Crystal record: Pd2GaSi (P4/mmm)

Pd2GaSi was modelled from Ni2GaSi (P4/mmm) by replacing Ni by Pd.

How was it computed?
r2SCAN: meta-GGA DFT (our DFT code), gave the structure
PBEsol: plane-wave DFT (our DFT code), relaxed for itself

Computing times, on virtual CPUs of a shared Intel Xeon server
Method | k-points | One run
r2SCAN (our DFT code) | 14×14×7 | 86 s on 1 CPU
PBEsol (our DFT code) | 14×14×7 | 62 s on 1 CPU
SCAN+rVV10 (VASP) | 14×14×7 | not given
MS2 (GPAW) | 14×14×7 | not given
HSE06 (our DFT code) | 11×11×6 | 59 s on 4 CPUs
One run is the wall time to compute the 4-atom cell from scratch, at fixed geometry with those k-points, plus any analysis of its bands, orbitals and charges, which differs between methods.

The plasma energy is the unscreened one, from the bands' slopes on the Fermi surface, which was sampled on a fine grid of its own, and not on the k-mesh. It is not the plasmon's energy, which is shifted by transitions between bands. Among metals that have been measured, Drude fits to optical data mostly come within 10% of such values for simple and noble metals. They are up to about 40% lower for transition metals and their compounds, and lower still for strongly correlated ones. The mean over directions is a root mean square. The resistivity is only the part that phonons cause in a perfect, ordered crystal, by the Boltzmann equation with harmonic phonons and no thermal expansion. In tests, half of 74 compounds measured 1.1 to 2 times r2SCAN's value, or 1.2 to 2.1 times PBEsol's, in part from their defects. A quarter measured more, carbides often several times as much, and a few about a third less than was computed. The mean over directions is the inverse of the mean conductivity, and is near a polycrystal's value.

Where are the atoms?
The crystal is tetragonal (P4/mmm). Its primitive cell in extended XYZ format, in Å:
4
Lattice="3.0195 0 0 0 3.0195 0 0 0 6.2555" pbc="T T T"
Si 1.51 1.51 3.128
Pd 0 0 1.686
Pd 0 0 4.569
Ga 1.51 1.51 0

What does the calculation predict?
Property | Method and value
Formation energy (eV/atom) | r2SCAN gives −0.398, PBEsol gives −0.503
Volume per atom (Å³) | r2SCAN gives 14.26, PBEsol gives 14.08
Resistivity from phonons at 300 K (mean over directions), in μΩ cm | r2SCAN gives 19.9, PBEsol gives 18.2
Drude plasma energy (mean over directions), in eV | r2SCAN gives 6.71, PBEsol gives 6.63

It has no band gap in r2SCAN. It has none in HSE06 either.

What is known of its stability?
At 0 K, r2SCAN finds no imaginary vibration in a supercell of 200 atoms.